Computed properties of VZnAlGa (I-4m2)

This crystal was modelled from VZnGa2 (I-4m2) by making a 1 + 1 superlattice of Ga and Al (001) planes.

Method
r2SCAN: meta-GGA DFT (VASP), gave the structure
HSE06: hybrid DFT (VASP), at the r2SCAN geometry
PBEsol: plane-wave DFT (VASP), relaxed for itself
RPA@r2SCAN: random-phase approximation (VASP), at the r2SCAN geometry

Computing times, on virtual CPUs of a shared Intel Xeon server
Method | k-points | One run
r2SCAN (VASP) | 10×10×10 | not given
r2SCAN (GPAW) | 10×10×10 | 4 min on 2 CPUs
PBEsol (VASP) | 10×10×10 | not given
MS2 (GPAW) | 10×10×10 | 3.8 min on 2 CPUs
MS-PBEl (VASP) | 10×10×10 | not given
HSE06 (VASP) | 10×10×10 | not given
RPA@r2SCAN (VASP) | n/a | not given
PBEsol+DMFT (w2dynamics) | 10×10×10 | not given
One run is the wall time to compute the 4-atom cell from scratch, at fixed geometry with those k-points, plus any analysis of its bands, orbitals and charges, which differs between methods. HSE06 (VASP) takes its exact exchange from every second k-point along each axis. The RPA's time for a cell covers about twenty starts of its program, on the primitive cell and several k-meshes, which count as one run. DMFT's k-points and times are for primitive cells, which can have fewer atoms, and one run covers its bands and all the iterations of its loop.

The RPA's numerical error is about 5 meV per atom in a crystal with a clear gap and 15 in one without, or at times three times that, so it doesn't resolve smaller differences. HSE06 tends to make a metal's bands too wide and its moments too large, so a GGA is often nearer to measurement. The density of states is a broadened average over interpolated bands, and can be 20% or more from the value at the Fermi level itself.

Properties
Formation energy (eV/atom): r2SCAN gives −0.169, PBEsol gives −0.160, RPA@r2SCAN gives −0.159
Volume per atom (Å³): r2SCAN gives 14.10, PBEsol gives 13.98
Density of states within 0.4 eV of E_F (states/eV per atom): r2SCAN gives 0.55, HSE06 gives 0.35, PBEsol gives 0.60

It has no band gap in r2SCAN, and the states at the Fermi level are mainly V d. It has none in HSE06 either. Dynamical mean-field theory (PBEsol+DMFT in w2dynamics; U = 4.9 eV and J = 0.64 eV on V d) describes the paramagnet at 600 K. Such results depend on U and J. The paramagnet is a Fermi liquid. It has a mass enhancement of 1.5 and no large unscreened d moment.

Stability
At 0 K, the machine-learned potential PET-OMAD-S finds no imaginary vibration in a supercell of 32 atoms.

Structure
The crystal is tetragonal (I-4m2). Its primitive cell in JSON:
{"lattice_angstrom": [[3.6674, 0.0, 0.0], [0.0, 3.6674, 0.0], [-1.8337, -1.8337, 4.1947]], "species": ["V", "Zn", "Al", "Ga"], "fractional": [[0.0, 0.0, 0.0], [0.25, 0.75, 0.5], [0.5, 0.5, 0.0], [0.75, 0.25, 0.5]]}